Relaxed structures: SrCaO2

A uniaxial stress strained SrCaO2 along [110]. Positive strain is tensile. The atoms and the rest of the lattice relaxed, so that the only stress is the imposed one.

SrCaO2 (I41/amd), relaxed in r2SCAN:
{"group": "I4_1/amd", "origin": 2, "cell": {"a": 5.0, "c": 9.926}, "sites": [["Ca", "4a", 0, 0.25, 0.875], ["O", "8e", 0, 0.25, 0.115], ["Sr", "4b", 0, 0.25, 0.375]]}

SrCaO2 (I41/amd), relaxed in r2SCAN+D3(BJ)-ATM:
{"group": "I4_1/amd", "origin": 2, "cell": {"a": 4.984, "c": 9.897}, "sites": [["Ca", "4a", 0, 0.25, 0.875], ["O", "8e", 0, 0.25, 0.1149], ["Sr", "4b", 0, 0.25, 0.375]]}

SrCaO2 (I41/amd), -3% uniaxial strain along [110], relaxed in r2SCAN:
{"group": "Fddd", "origin": 2, "cell": {"a": 6.859, "b": 7.135, "c": 9.977}, "sites": [["Ca", "8a", 0.125, 0.125, 0.125], ["O", "16g", 0.125, 0.125, 0.3647], ["Sr", "8b", 0.125, 0.125, 0.625]]}

SrCaO2 (I41/amd), -3% uniaxial strain along [110], relaxed in PBEsol:
{"group": "Fddd", "origin": 2, "cell": {"a": 6.814, "b": 7.09, "c": 9.911}, "sites": [["Ca", "8a", 0.125, 0.125, 0.125], ["O", "16g", 0.125, 0.125, 0.3649], ["Sr", "8b", 0.125, 0.125, 0.625]]}

SrCaO2 (I41/amd), -3% uniaxial strain along [110], relaxed in r2SCAN+D3(BJ)-ATM:
{"group": "Fddd", "origin": 2, "cell": {"a": 6.837, "b": 7.116, "c": 9.944}, "sites": [["Ca", "8a", 0.125, 0.125, 0.125], ["O", "16g", 0.125, 0.125, 0.3646], ["Sr", "8b", 0.125, 0.125, 0.625]]}

SrCaO2 (I41/amd), -1.5% uniaxial strain along [110], relaxed in r2SCAN:
{"group": "Fddd", "origin": 2, "cell": {"a": 6.965, "b": 7.102, "c": 9.953}, "sites": [["Ca", "8a", 0.125, 0.125, 0.125], ["O", "16g", 0.125, 0.125, 0.3648], ["Sr", "8b", 0.125, 0.125, 0.625]]}

SrCaO2 (I41/amd), -1.5% uniaxial strain along [110], relaxed in PBEsol:
{"group": "Fddd", "origin": 2, "cell": {"a": 6.92, "b": 7.056, "c": 9.888}, "sites": [["Ca", "8a", 0.125, 0.125, 0.125], ["O", "16g", 0.125, 0.125, 0.365], ["Sr", "8b", 0.125, 0.125, 0.625]]}

SrCaO2 (I41/amd), -1.5% uniaxial strain along [110], relaxed in r2SCAN+D3(BJ)-ATM:
{"group": "Fddd", "origin": 2, "cell": {"a": 6.943, "b": 7.081, "c": 9.922}, "sites": [["Ca", "8a", 0.125, 0.125, 0.125], ["O", "16g", 0.125, 0.125, 0.3648], ["Sr", "8b", 0.125, 0.125, 0.625]]}

SrCaO2 (I41/amd), +1.5% uniaxial strain along [110], relaxed in r2SCAN:
{"group": "Fddd", "origin": 2, "cell": {"a": 7.043, "b": 7.177, "c": 9.897}, "sites": [["Ca", "8b", 0.125, 0.125, 0.625], ["O", "16g", 0.125, 0.125, 0.3849], ["Sr", "8a", 0.125, 0.125, 0.125]]}

SrCaO2 (I41/amd), +1.5% uniaxial strain along [110], relaxed in PBEsol:
{"group": "Fddd", "origin": 2, "cell": {"a": 6.997, "b": 7.131, "c": 9.832}, "sites": [["Ca", "8b", 0.125, 0.125, 0.625], ["O", "16g", 0.125, 0.125, 0.3847], ["Sr", "8a", 0.125, 0.125, 0.125]]}

SrCaO2 (I41/amd), +1.5% uniaxial strain along [110], relaxed in r2SCAN+D3(BJ)-ATM:
{"group": "Fddd", "origin": 2, "cell": {"a": 7.019, "b": 7.154, "c": 9.869}, "sites": [["Ca", "8b", 0.125, 0.125, 0.625], ["O", "16g", 0.125, 0.125, 0.3849], ["Sr", "8a", 0.125, 0.125, 0.125]]}

SrCaO2 (I41/amd), +3% uniaxial strain along [110], relaxed in r2SCAN:
{"group": "Fddd", "origin": 2, "cell": {"a": 7.018, "b": 7.283, "c": 9.866}, "sites": [["Ca", "8b", 0.125, 0.125, 0.625], ["O", "16g", 0.125, 0.125, 0.3849], ["Sr", "8a", 0.125, 0.125, 0.125]]}

SrCaO2 (I41/amd), +3% uniaxial strain along [110], relaxed in PBEsol:
{"group": "Fddd", "origin": 2, "cell": {"a": 6.972, "b": 7.236, "c": 9.801}, "sites": [["Ca", "8b", 0.125, 0.125, 0.625], ["O", "16g", 0.125, 0.125, 0.3846], ["Sr", "8a", 0.125, 0.125, 0.125]]}

SrCaO2 (I41/amd), +3% uniaxial strain along [110], relaxed in r2SCAN+D3(BJ)-ATM:
{"group": "Fddd", "origin": 2, "cell": {"a": 6.992, "b": 7.26, "c": 9.839}, "sites": [["Ca", "8b", 0.125, 0.125, 0.625], ["O", "16g", 0.125, 0.125, 0.3849], ["Sr", "8a", 0.125, 0.125, 0.125]]}

SrCaO2 (I41/amd), +3% uniaxial strain along [110], other dimensions held, relaxed in r2SCAN:
{"group": "Fddd", "origin": 2, "cell": {"a": 7.071, "b": 7.283, "c": 9.927}, "sites": [["Ca", "8b", 0.125, 0.125, 0.625], ["O", "16g", 0.125, 0.125, 0.3849], ["Sr", "8a", 0.125, 0.125, 0.125]]}

SrCaO2 (I41/amd), +3% uniaxial strain along [110], other dimensions held, relaxed in PBEsol:
{"group": "Fddd", "origin": 2, "cell": {"a": 7.025, "b": 7.236, "c": 9.861}, "sites": [["Ca", "8b", 0.125, 0.125, 0.625], ["O", "16g", 0.125, 0.125, 0.3847], ["Sr", "8a", 0.125, 0.125, 0.125]]}

SrCaO2 (I41/amd), +3% uniaxial strain along [110], other dimensions held, relaxed in r2SCAN+D3(BJ)-ATM:
{"group": "Fddd", "origin": 2, "cell": {"a": 7.048, "b": 7.26, "c": 9.897}, "sites": [["Ca", "8b", 0.125, 0.125, 0.625], ["O", "16g", 0.125, 0.125, 0.3849], ["Sr", "8a", 0.125, 0.125, 0.125]]}
